Mn2Pt5Zn (Pbam)

The starting structure is a calculated one from the Alexandria database (agm005968779).

We optimised the atoms and lattice with plane-wave r2SCAN, keeping the symmetry. We then ran the hybrid HSE06 on the result. For comparison we relaxed it with PBEsol.

Computing times, on virtual CPUs of a shared AMD EPYC server
Method | k-points | One run
r2SCAN | 6×3×8 | 2 min on 2 CPUs
PBEsol | 6×3×8 | 82 s on 2 CPUs
r2SCAN (second run) | 6×3×8 | 66 s on 2 CPUs
HSE06 | 6×3×8 | 93 s on 16 CPUs
PBEsol+DMFT (w2dynamics) | 10×6×4 | not given
One run is the wall time to compute the 16-atom cell from scratch, at fixed geometry with those k-points, plus any analysis of its bands, orbitals and charges, which differs between methods. DMFT's k-points and times are for primitive cells, which can have fewer atoms, and one run covers its bands and all the iterations of its loop.

The formation energy's elemental references include antiferromagnetic fcc Mn. HSE06 tends to make a metal's bands too wide and its moments too large, so a GGA is often nearer to measurement. Bulk Mn2Pt5Zn was computed with parallel spins. At its relaxed geometry under PBEsol, the lower of two antiparallel starts ends within 15 meV per magnetic atom, so the true order is left open.

Formation energy (eV/atom): r2SCAN gives −0.609, PBEsol gives −0.387
Spin moment per atom (μB): r2SCAN gives 1.11, HSE06 gives 1.17, PBEsol gives 1.06
Volume per atom (Å³): r2SCAN gives 14.73, PBEsol gives 14.34
Bulk modulus (GPa): PBEsol gives 224

It has no band gap in r2SCAN, and the states at the Fermi level are mainly Pt d. It has none in HSE06 either. Dynamical mean-field theory (PBEsol+DMFT in w2dynamics; U = 6 eV and J = 0.76 eV on Mn d) describes the paramagnet at 600 K. Such results depend on U and J. The paramagnet is a bad metal, in which d electrons of Mn scatter too strongly to form quasiparticles, so it has no mass enhancement. It has unscreened d moments of up to 3.9 μB.

At 0 K, PBEsol finds no imaginary vibration at the zone centre.

The crystal is orthorhombic (Pbam). Its primitive cell in POSCAR format:
Mn2Pt5Zn
1.0
5.4701 0 0
0 10.9119 0
0 0 3.9492
Mn Zn Pt
4 2 10
Direct
0.2203 0.1316 0
0.7797 0.8684 0
0.7203 0.3684 0
0.2797 0.6316 0
0 0.5 0.5
0.5 0 0.5
0 0 0.5
0.5 0.5 0.5
0.2225 0.384 0
0.7775 0.616 0
0.7225 0.116 0
0.2775 0.884 0
0.0312 0.7451 0.5
0.9688 0.2549 0.5
0.5312 0.7549 0.5
0.4688 0.2451 0.5